Crystal record: Ca2Co2Cu (Immm)

Ca2Co2Cu was modelled from Ca2Ni2Cu (Immm) by replacing Ni by Co.

We optimised the atoms and lattice with plane-wave PBEsol in our DFT code, keeping the symmetry. For comparison we relaxed it with the hybrid HSE06 (our DFT code) and the machine-learned potential SevenNet-l3i5.

Computing times, on virtual CPUs of a shared AMD EPYC server
Method | k-points | One run
PBEsol (our DFT code) | 12×12×12 | 2 min on 1 CPU
r2SCAN (our DFT code) | 12×12×12 | 76 s on 2 CPUs
rMS-RPBEl (VASP) | 12×12×12 | not given
HSE06 (our DFT code) | 10×10×10 | 78 s on 16 CPUs
SevenNet-l3i5 | n/a | under 1 s on 1 CPU
PBEsol+DMFT (w2dynamics) | 8×8×8 | not given
One run is the wall time to compute the 5-atom cell from scratch, at fixed geometry with those k-points, plus any analysis of its bands, orbitals and charges, which differs between methods. DMFT's k-points and times are for primitive cells, which can have fewer atoms, and one run covers its bands and all the iterations of its loop.

HSE06 tends to make a metal's bands too wide and its moments too large, so a GGA is often nearer to measurement. The density of states is a broadened average over interpolated bands, and can be 20% or more from the value at the Fermi level itself. Bulk Ca2Co2Cu was computed with parallel spins. At its relaxed geometry under PBEsol, one antiparallel start ends within 15 meV per magnetic atom, so the true order is left open.

The crystal is orthorhombic (Immm). Its primitive cell in POSCAR format:
Ca2Co2Cu
1.0
-2.1383 2.3419 4.4204
2.1383 -2.3419 4.4204
2.1383 2.3419 -4.4204
Ca Co Cu
2 2 1
Direct
0.3052 0.3052 0
0.6948 0.6948 0
0.2529 0 0.2529
0.7471 0 0.7471
0 0.5 0.5

Property | Method and value
Formation energy (eV/atom) | PBEsol gives 0.118, SevenNet-l3i5 gives 0.059
Spin moment per atom (μB) | PBEsol gives 0.34, HSE06 gives 0.65
Volume per atom (Å³) | PBEsol gives 17.71, SevenNet-l3i5 gives 18.96
Bulk modulus (GPa) | PBEsol gives 70, SevenNet-l3i5 gives 59
Density of states at E_F (states/eV per atom) | PBEsol gives 0.93, HSE06 gives 0.46
Shear modulus (GPa) | PBEsol gives 37, SevenNet-l3i5 gives 28

It has no band gap in PBEsol, and the states at the Fermi level are mainly Co d. It has none in HSE06 either. Local-orbital LDA in the program CP2K has no result, as it failed a test of convergence. Dynamical mean-field theory (PBEsol+DMFT in w2dynamics; U = 7.3 eV and J = 0.88 eV on Co d) describes the paramagnet at 600 K. Such results depend on U and J. The paramagnet is a Fermi liquid. It has a mass enhancement of 2.1 and unscreened d moments of up to 0.7 μB.

At 0 K, PBEsol finds no imaginary vibration at the zone centre, though SevenNet-l3i5 finds it unstable, with imaginary vibration in a supercell of 40 atoms (down to 32i cm⁻¹). In PBEsol it is unstable against its elements.